Cubic CdSn3O4 from first principles

CdSn3O4 was derived from NiO (Fm-3m) by replacing 25% of the Ni by Cd in an ordered pattern, then replacing Ni by Sn.

PBEsol: plane-wave DFT (VASP), gave the structure
PET-OMat-S: machine-learned potential, relaxed for itself

Computing times, on virtual CPUs of a shared server
Method | k-points | One run
PBEsol (VASP) | 8×8×8 | 1.8 min on 1 CPU
TPSS (VASP) | 8×8×8 | 4.7 min on 2 CPUs
HSE06 (VASP) | 5×5×5 | 8.8 min on 16 CPUs
PET-OMat-S | n/a | under 1 s on 1 CPU
One run is the wall time to compute the 8-atom cell from scratch, at fixed geometry with those k-points, plus any analysis of its bands, orbitals and charges, which differs between methods.

A machine-learned potential finds that this structure, once disturbed, distorts and gains at least 261 meV per atom. The density of states is a broadened average over interpolated bands, and can be 20% or more from the value at the Fermi level itself.

Formation energy (eV/atom): PBEsol gives −0.938
Volume per atom (Å³): PBEsol gives 15.23, PET-OMat-S gives 15.98
Bulk modulus (GPa): PET-OMat-S gives 90
Density of states at E_F (states/eV per atom): PBEsol gives 0.13
Highest phonon at Γ (cm⁻¹): PBEsol gives 178, PET-OMat-S gives 174

It has no band gap in PBEsol, and the states at the Fermi level are mainly O p and Sn s.

At 0 K, PBEsol finds it unstable, with imaginary vibration at the zone centre (down to 320i cm⁻¹).

The crystal is cubic (Pm-3m). Its primitive cell in JSON:
{"lattice_angstrom": [[2.8623, -2.024, -3.5056], [2.8623, 4.048, 0.0], [2.8623, -2.024, 3.5056]], "species": ["O", "O", "O", "O", "Cd", "Sn", "Sn", "Sn"], "fractional": [[0.5, 0.5, 0.5], [0.5, 0.0, 0.0], [0.0, 0.0, 0.5], [0.0, 0.5, 0.0], [0.0, 0.0, 0.0], [0.0, 0.5, 0.5], [0.5, 0.5, 0.0], [0.5, 0.0, 0.5]]}